Relaxed structures: YTaO4

In YTaO4, one O atom in 16 (site 2 of 4) was replaced by H, N or F. All runs used one cell of 24 atoms, in which the atoms and the lattice relaxed.

H substituting for O (site 2 of 4) in YTaO4 (P21), 1 in 16, spin-polarized, relaxed in PBE:
24
Lattice="4.3842 -0.0144 5.3777 -5.2307 5.2201 -0.0658 -5.2438 -5.2328 -0.0272" pbc="T T T"
Ta -6.791 -2.398 0.175
Ta -6.728 2.91 0.171
O -5.116 -3.644 0.293
O -5.129 1.613 0.376
O -8.358 -1.181 1.034
O -3.104 -1.203 1.119
O -2.658 1.294 1.099
O -7.911 1.325 1.199
O -6.242 -2.034 2.073
O -0.937 -1.932 2.106
Y -4.228 -2.708 2.42
Y -4.186 2.505 2.415
Y -7.099 -0.15 2.78
Y -1.891 -0.105 2.867
O -5.069 0.574 3.167
O 0.171 0.67 3.316
H -2.76 -3.656 4.101
O -3.426 -1.342 4.053
O 1.814 -1.205 4.131
O -2.988 1.471 4.199
O -1.006 4.206 4.94
O -1.052 -0.997 5.012
Ta -4.599 0.246 5.068
Ta 0.487 0.169 5.181

N substituting for O (site 2 of 4) in YTaO4 (P21), 1 in 16, spin-polarized, relaxed in PBE:
24
Lattice="4.3651 -0.006 5.4843 -5.202 5.2512 -0.0637 -5.1753 -5.2247 -0.0738" pbc="T T T"
Ta -6.704 -2.253 0.118
Ta -6.687 2.921 0.127
O -5.05 -3.649 0.314
O -5.04 1.588 0.342
O -8.27 -1.131 0.976
O -3.045 -1.144 1.067
O -7.844 1.38 1.169
O -2.61 1.345 1.296
O -6.134 -1.923 2.002
O -0.924 -1.949 2.058
Y -4.169 -2.662 2.402
Y -4.159 2.513 2.465
Y -7.079 -0.085 2.807
Y -1.813 -0.103 2.908
O -5.083 0.671 3.268
O 0.184 0.698 3.35
O -3.403 -1.278 4.069
O 1.797 -1.32 4.176
O -2.939 1.437 4.29
N -2.906 -3.81 4.362
O -0.976 -1.034 4.979
O -0.986 4.202 5.013
Ta -4.551 0.319 5.134
Ta 0.691 0.315 5.258
